Computed properties of CaRuO3 (Cmcm)

CaRuO3 was built from CaIrO3 (Cmcm) by replacing Ir by Ru.

How was it computed?
The DFT code relaxed the cell in PBEsol, with the DFT code's soft PAW datasets, plane waves to 420 eV, Gaussian smearing of 0.1 eV. That geometry also served for r2SCAN. A copy was also relaxed with the machine-learned potential SevenNet-0.

Computing times, on virtual CPUs of a shared Intel Xeon (Granite Rapids) server
Method | k-points | One run
PBEsol | 10×10×4 | 38 s on 1 CPU
r2SCAN | 10×10×4 | 47 s on 1 CPU
HSE03 | 6×6×2 | 2.4 min on 2 CPUs
SevenNet-0 | n/a | under 1 s on 1 CPU
One run is the wall time to compute the 10-atom cell from scratch, at fixed geometry with those k-points, plus any analysis of its bands, orbitals and charges, which differs between methods.

The density of states is a broadened average over interpolated bands, and can be 20% or more from the value at the Fermi level itself.

Where are the atoms?
data_CaRuO3
_symmetry_space_group_name_H-M 'Cmcm'
_symmetry_Int_Tables_number 63
_cell_length_a 3.141
_cell_length_b 9.596
_cell_length_c 7.232
_cell_angle_alpha 90
_cell_angle_beta 90
_cell_angle_gamma 90
loop_
_atom_site_label
_atom_site_fract_x
_atom_site_fract_y
_atom_site_fract_z
O1 0 0.1247 0.5537
O2 0 0.5721 0.25
Ca1 0 0.2505 0.25
Ru1 0 0.5 0

What does the calculation predict?
Property | Method and value
Formation energy (eV/atom) | PBEsol gives −1.892, SevenNet-0 gives −1.823
Volume per atom (Å³) | PBEsol gives 10.90, SevenNet-0 gives 11.51
Bulk modulus (GPa) | PBEsol gives 178, SevenNet-0 gives 143
Density of states at E_F (states/eV per atom) | PBEsol gives 0.55, r2SCAN gives 0.45

It has no band gap in PBEsol, and the states at the Fermi level are mainly Ru d and O p.

What has been measured?
The measured lattice constant a is 3.115 Å (Kojitani et al., 2008), while PBEsol gives 3.141 Å. The measured lattice constant c is 7.2963 Å (Kojitani et al., 2008), while PBEsol gives 7.232 Å. The measured lattice constant b is 9.8268 Å (Kojitani et al., 2008), while PBEsol gives 9.596 Å. The measured volume per atom is 11.17 Å³ (Kojitani et al., 2008), while PBEsol gives 10.90 Å³.

What is known of its stability?
At 0 K, PBEsol finds no imaginary vibration at the zone centre.